Crystal record: Fe2Pt3MnNi2 (Pmm2)

Fe2Pt3MnNi2 was modelled from Fe2Pt3PdNi2 (Pmm2; itself made from Ni3Fe by substitution) by replacing Pd by Mn.

We optimised the atoms and lattice with plane-wave PBEsol in VASP, keeping the symmetry. We then ran SCAN (VASP) on the result. For comparison we relaxed it with the machine-learned potential SevenNet-0.

Computing times, on virtual CPUs of a shared server
Method | k-points | One run
PBEsol (VASP) | 11×10×5 | 2.9 min on 8 CPUs
SCAN (VASP) | 11×10×5 | 14 min on 12 CPUs
SevenNet-0 | n/a | under 1 s on 1 CPU
One run is the wall time to compute the 8-atom cell from scratch, at fixed geometry with those k-points, plus any analysis of its bands, orbitals and charges, which differs between methods.

The density of states is a broadened average over interpolated bands, and can be 20% or more from the value at the Fermi level itself. The formation energy's elemental references include antiferromagnetic fcc Mn. Bulk Fe2Pt3MnNi2 was computed with parallel spins. At its relaxed geometry under PBEsol, one antiparallel start ends about 40 meV per magnetic atom lower, so the moment, gap and stability given are not the ground state's.

Orthorhombic, Pmm2 (No. 25), with a = 3.650 Å, b = 3.738 Å, c = 7.527 Å
Fe 1a (0, 0, 0.007), 1a (0, 0, 0.493)
Ni 1b (0, 1/2, 0.260), 1d (1/2, 1/2, 0.496)
Mn 1b (0, 1/2, 0.741)
Pt 1d (1/2, 1/2, 0.003), 1c (1/2, 0, 0.260), 1c (1/2, 0, 0.739)

Formation energy (eV/atom): PBEsol gives −0.151, SevenNet-0 gives −0.114
Spin moment per atom (μB): PBEsol gives 1.45, SCAN gives 1.66
Volume per atom (Å³): PBEsol gives 12.84, SevenNet-0 gives 13.26
Bulk modulus (GPa): SevenNet-0 gives 121
Density of states at E_F (states/eV per atom): PBEsol gives 0.96, SCAN gives 0.50

It has no band gap in PBEsol.

At 0 K, SevenNet-0 finds a vibration that is very soft or unstable.